Relaxed structures: Hf2WGa2

Films of Hf2WGa2 with (100) faces were cut to different thicknesses. Each has the bulk's composition, and bare surfaces. Indices refer to the conventional cell of the ordered crystal (P4/mbm). The in-plane lattice was held at the bulk's, and all atoms relaxed.

The (100) surface of Hf2WGa2 (P4/mbm), 3.4 Å film, relaxed in r2SCAN (VASP):
5
Lattice="6.8923 0 0 0 3.658 0 0 0 15.4533" pbc="T T F"
Ga 0.887 1.829 6.619
Hf 5.274 0 6.929
W 3.446 1.829 7.727
Hf 1.619 0 8.524
Ga 6.005 1.829 8.835

The (100) surface of Hf2WGa2 (P4/mbm), 3.4 Å film, relaxed in PBEsol (GPAW):
5
Lattice="6.8877 0 0 0 3.6474 0 0 0 15.4533" pbc="T T F"
Ga 0.894 1.824 6.616
Hf 5.258 0 6.916
W 3.444 1.824 7.727
Hf 1.63 0 8.538
Ga 5.994 1.824 8.838

The (100) surface of Hf2WGa2 (P4/mbm), 6.9 Å film, relaxed in r2SCAN (VASP):
10
Lattice="6.8923 0 0 0 3.658 0 0 0 18.8972" pbc="T T F"
Ga 1.968 1.829 6.359
Hf 4.112 0 6.735
Ga 6.173 1.829 7.671
Hf 1.368 0 8.546
W 3.61 1.829 8.603
W 0.164 1.829 10.294
Hf 4.814 0 10.352
Ga 2.727 1.829 11.226
Hf 0.666 0 12.163
Ga 5.414 1.829 12.538

The (100) surface of Hf2WGa2 (P4/mbm), 6.9 Å film, relaxed in PBEsol (GPAW):
10
Lattice="6.8877 0 0 0 3.6474 0 0 0 18.8972" pbc="T T F"
Ga 1.913 1.824 6.407
Hf 4.136 0 6.708
Ga 6.175 1.824 7.726
W 3.592 1.824 8.557
Hf 1.403 0 8.654
Hf 4.847 0 10.244
W 0.148 1.824 10.341
Ga 2.731 1.824 11.171
Hf 0.693 0 12.189
Ga 5.357 1.824 12.49

The (100) surface of Hf2WGa2 (P4/mbm), 10.3 Å film, relaxed in r2SCAN (VASP):
15
Lattice="6.8923 0 0 0 3.658 0 0 0 22.3411" pbc="T T F"
Ga 0.865 1.829 6.599
Hf 5.264 0 6.665
W 3.415 1.829 7.778
Ga 6.062 1.829 8.558
Hf 1.301 0 8.802
Hf 4.752 0 9.986
Ga 2.574 1.829 10.295
W 0 1.829 11.171
Ga 4.318 1.829 12.046
Hf 2.14 0 12.355
Hf 5.592 0 13.539
Ga 0.83 1.829 13.783
W 3.477 1.829 14.563
Hf 1.629 0 15.676
Ga 6.027 1.829 15.742

The (100) surface of Hf2WGa2 (P4/mbm), 10.3 Å film, relaxed in PBEsol (GPAW):
15
Lattice="6.8877 0 0 0 3.6474 0 0 0 22.3411" pbc="T T F"
Ga 0.896 1.824 6.577
Hf 5.229 0 6.671
W 3.434 1.824 7.804
Ga 6.083 1.824 8.561
Hf 1.321 0 8.781
Hf 4.748 0 9.978
Ga 2.558 1.824 10.304
W 0 1.824 11.171
Ga 4.33 1.824 12.037
Hf 2.139 0 12.363
Hf 5.567 0 13.56
Ga 0.805 1.824 13.78
W 3.454 1.824 14.537
Hf 1.659 0 15.67
Ga 5.992 1.824 15.764

The (100) surface of Hf2WGa2 (P4/mbm), 13.8 Å film, relaxed in r2SCAN (VASP):
20
Lattice="6.8923 0 0 0 3.658 0 0 0 25.7849" pbc="T T F"
Hf 5.303 0 6.647
Ga 0.898 1.829 6.585
W 3.45 1.829 7.769
Ga 6.091 1.829 8.543
Hf 1.324 0 8.798
Hf 4.765 0 9.961
Ga 2.598 1.829 10.289
W 0.033 1.829 11.144
Ga 4.338 1.829 12.044
Hf 2.215 0 12.366
Hf 5.661 0 13.419
Ga 0.892 1.829 13.741
W 3.48 1.829 14.641
Ga 6.044 1.829 15.496
Hf 1.319 0 15.823
Hf 4.77 0 16.987
Ga 2.645 1.829 17.242
W 0.004 1.829 18.016
Hf 1.857 0 19.138
Ga 4.344 1.829 19.2

The (100) surface of Hf2WGa2 (P4/mbm), 13.8 Å film, relaxed in PBEsol (GPAW):
20
Lattice="6.8877 0 0 0 3.6474 0 0 0 25.7849" pbc="T T F"
Ga 0.933 1.824 6.584
Hf 5.238 0 6.66
W 3.453 1.824 7.805
Ga 6.095 1.824 8.55
Hf 1.331 0 8.805
Hf 4.759 0 9.97
Ga 2.585 1.824 10.305
W 0.032 1.824 11.149
Ga 4.343 1.824 12.051
Hf 2.225 0 12.374
Hf 5.669 0 13.411
Ga 0.899 1.824 13.734
W 3.476 1.824 14.636
Ga 6.029 1.824 15.48
Hf 1.316 0 15.815
Hf 4.775 0 16.98
Ga 2.652 1.824 17.235
W 0.009 1.824 17.98
Hf 1.794 0 19.125
Ga 4.377 1.824 19.201
